Relaxed structures: Pt5Ge

In Pt5Ge, a fraction x of the Ge atoms was replaced by Si. Every composition used one cell of 12 atoms with 2 of these sites, and the atoms and the lattice relaxed.

Pt5Ge (P-1), relaxed in N12 (VASP):
{"group": "P-1", "cell": {"a": 4.147, "b": 4.889, "c": 5.481, "alpha": 112.98, "beta": 90.04, "gamma": 115.03}, "sites": [["Ge", "1b", 0, 0, 0.5], ["Pt", "1a", 0, 0, 0], ["Pt", "2i", 0.3085, 0.6172, 0.6796], ["Pt", "2i", 0.3588, 0.7178, 0.2028]]}

Pt5Ge (P-1), relaxed in HSE12s (our DFT code):
{"group": "P-1", "cell": {"a": 4.039, "b": 4.834, "c": 5.613, "alpha": 111.86, "beta": 90.02, "gamma": 114.63}, "sites": [["Ge", "1b", 0, 0, 0.5], ["Pt", "1a", 0, 0, 0], ["Pt", "2i", 0.3032, 0.6067, 0.6768], ["Pt", "2i", 0.3635, 0.7268, 0.1965]]}

Pt10SiGe (P-1), relaxed in N12 (VASP) (doubtful: it relaxed to a cell whose proportions differ from the given one's by over 8%):
{"group": "P-1", "cell": {"a": 4.858, "b": 5.516, "c": 7.057, "alpha": 102.34, "beta": 95.94, "gamma": 99.44}, "sites": [["Ge", "1e", 0.5, 0.5, 0], ["Pt", "2i", 0.114, 0.7507, 0.0539], ["Pt", "2i", 0.2044, 0.4729, 0.6818], ["Pt", "2i", 0.2369, 0.2405, 0.2752], ["Pt", "2i", 0.3188, 0.0306, 0.8138], ["Pt", "2i", 0.3497, 0.7578, 0.4259], ["Si", "1b", 0, 0, 0.5]]}

Pt10SiGe (P-1), relaxed in r2SCAN+SOC (our DFT code) (doubtful: the cells may differ in a second way, such as a distortion that only some of them made, so their differences needn't come from the stated change):
{"group": "P-1", "cell": {"a": 4.875, "b": 5.493, "c": 7.367, "alpha": 104.42, "beta": 99.96, "gamma": 98.15}, "sites": [["Ge", "1e", 0.5, 0.5, 0], ["Pt", "2i", 0.1052, 0.7544, 0.0225], ["Pt", "2i", 0.2297, 0.4978, 0.6759], ["Pt", "2i", 0.2382, 0.2232, 0.3014], ["Pt", "2i", 0.3144, 0.0439, 0.8072], ["Pt", "2i", 0.3245, 0.7514, 0.397], ["Si", "1b", 0, 0, 0.5]]}

Pt10SiGe (P-1), relaxed in HSE06 (our DFT code) (doubtful: the cells may differ in a second way, such as a distortion that only some of them made, so their differences needn't come from the stated change):
{"group": "P-1", "cell": {"a": 4.855, "b": 5.527, "c": 7.267, "alpha": 104.52, "beta": 99.26, "gamma": 98.32}, "sites": [["Ge", "1e", 0.5, 0.5, 0], ["Pt", "2i", 0.1047, 0.7508, 0.0249], ["Pt", "2i", 0.2287, 0.4952, 0.676], ["Pt", "2i", 0.2377, 0.2243, 0.2982], ["Pt", "2i", 0.3142, 0.0442, 0.8096], ["Pt", "2i", 0.3252, 0.7531, 0.4004], ["Si", "1b", 0, 0, 0.5]]}

Pt10SiGe (P-1), relaxed in HSE12s (our DFT code) (doubtful: the cells may differ in a second way, such as a distortion that only some of them made, so their differences needn't come from the stated change):
{"group": "P-1", "cell": {"a": 4.849, "b": 5.524, "c": 7.25, "alpha": 104.61, "beta": 99.29, "gamma": 98.26}, "sites": [["Ge", "1e", 0.5, 0.5, 0], ["Pt", "2i", 0.106, 0.7498, 0.025], ["Pt", "2i", 0.2298, 0.4953, 0.6761], ["Pt", "2i", 0.2375, 0.2242, 0.2985], ["Pt", "2i", 0.3134, 0.0448, 0.8098], ["Pt", "2i", 0.3241, 0.7539, 0.4007], ["Si", "1b", 0, 0, 0.5]]}

Pt5Si (P-1), relaxed in r2SCAN (our DFT code):
{"group": "P-1", "cell": {"a": 3.96, "b": 4.996, "c": 5.618, "alpha": 114.53, "beta": 90.06, "gamma": 113.25}, "sites": [["Pt", "1a", 0, 0, 0], ["Pt", "2i", 0.2899, 0.58, 0.6848], ["Pt", "2i", 0.3848, 0.77, 0.2186], ["Si", "1b", 0, 0, 0.5]]}

Pt5Si (P-1), relaxed in PBEsol (our DFT code):
{"group": "P-1", "cell": {"a": 4.045, "b": 4.895, "c": 5.467, "alpha": 66.51, "beta": 89.99, "gamma": 65.59}, "sites": [["Pt", "1a", 0, 0, 0], ["Pt", "2i", 0.2983, 0.4033, 0.682], ["Pt", "2i", 0.3728, 0.2542, 0.2165], ["Si", "1b", 0, 0, 0.5]]}

Pt5Si (P-1), relaxed in N12 (VASP):
{"group": "P-1", "cell": {"a": 4.09, "b": 4.907, "c": 5.47, "alpha": 114.32, "beta": 90.0, "gamma": 114.62}, "sites": [["Pt", "1a", 0, 0, 0], ["Pt", "2i", 0.2975, 0.5949, 0.6799], ["Pt", "2i", 0.3714, 0.7432, 0.2163], ["Si", "1b", 0, 0, 0.5]]}

Pt5Si (P-1), relaxed in HSE06 (our DFT code):
{"group": "P-1", "cell": {"a": 3.983, "b": 4.928, "c": 5.577, "alpha": 113.97, "beta": 90.08, "gamma": 113.78}, "sites": [["Pt", "1a", 0, 0, 0], ["Pt", "2i", 0.2921, 0.5838, 0.681], ["Pt", "2i", 0.3797, 0.7605, 0.216], ["Si", "1b", 0, 0, 0.5]]}

Pt5Si (P-1), relaxed in HSE12s (our DFT code):
{"group": "P-1", "cell": {"a": 3.974, "b": 4.922, "c": 5.577, "alpha": 114.14, "beta": 90.02, "gamma": 113.77}, "sites": [["Pt", "1a", 0, 0, 0], ["Pt", "2i", 0.2906, 0.5813, 0.6803], ["Pt", "2i", 0.3809, 0.7618, 0.2159], ["Si", "1b", 0, 0, 0.5]]}
